Crystal record: Mg2ZnAl3Sb3Te3 (Cm)

Mg2ZnAl3Sb3Te3 was built from ZnAlSbTe (R3m) by replacing 66.7% of the Zn by Mg in an ordered pattern.

Structure relaxed by PBEsol in the program VASP. Relaxed separately: the hybrid HSE06 (VASP) and the machine-learned potential PET-OMat-S+D3(BJ).

Computing times, on virtual CPUs of a shared Intel Xeon server
Method | k-points | One run
PBEsol (VASP) | 4×4×4 | not given
r2SCAN (GPAW) | 4×4×4 | 8 min on 8 CPUs
DD-RSH-CAM (VASP) | 2×2×2 | not given
HSE06 (VASP) | 2×2×2 | not given
PET-OMat-S+D3(BJ) | n/a | under 1 s on 1 CPU
One run is the wall time to compute the 12-atom cell from scratch, at fixed geometry with those k-points, plus any analysis of its bands, orbitals and charges, which differs between methods. One run of DD-RSH-CAM (VASP) leaves out the run for its permittivity. Semilocal runs correct the energies, forces and stresses of HSE06 (VASP) for a coarse k-mesh, and a single run's time leaves them out.

Spin-orbit coupling is left out of the properties listed below, though the crystal holds Sb and Te. The HSE06 k-mesh is coarse, which can put its gap about 0.05 eV off.

The crystal is monoclinic (Cm). Its primitive cell in fractional coordinates:
a, b, c = 7.687, 7.615, 7.619 Å; α, β, γ = 119.98°, 80.5°, 109.29°
Al 0.4916 0.4937 0.9966
Al 0.4922 0.8321 0.6667
Al 0.4916 0.1638 0.3367
Mg 0.9966 0.0012 0.0022
Mg 0.9966 0.6657 0.3311
Zn 0.0054 0.3354 0.6667
Sb 0.3798 0.1259 0.0022
Sb 0.3675 0.4567 0.6667
Sb 0.3798 0.7903 0.3312
Te 0.861 0.9662 0.6667
Te 0.8594 0.2893 0.3492
Te 0.8594 0.6067 0.9841

Band gap (eV): PBEsol gives 1.40, HSE06 gives 2.15
Formation energy (eV/atom): PBEsol gives −0.360, HSE06 gives −0.552, PET-OMat-S+D3(BJ) gives −0.326
Volume per atom (Å³): PBEsol gives 30.38, HSE06 gives 30.66, PET-OMat-S+D3(BJ) gives 30.19
Mean static permittivity: PBEsol gives 11.3
Bulk modulus (GPa): PBEsol gives 46, PET-OMat-S+D3(BJ) gives 47
Harmonic-mean electron mass (m_e): PBEsol gives 0.100

In PBEsol the gap is direct in this ordered cell; the valence edge is mainly Sb p and Te p; the conduction edge is mainly Sb s and Al s.

At 0 K, PBEsol finds no imaginary vibration at the zone centre.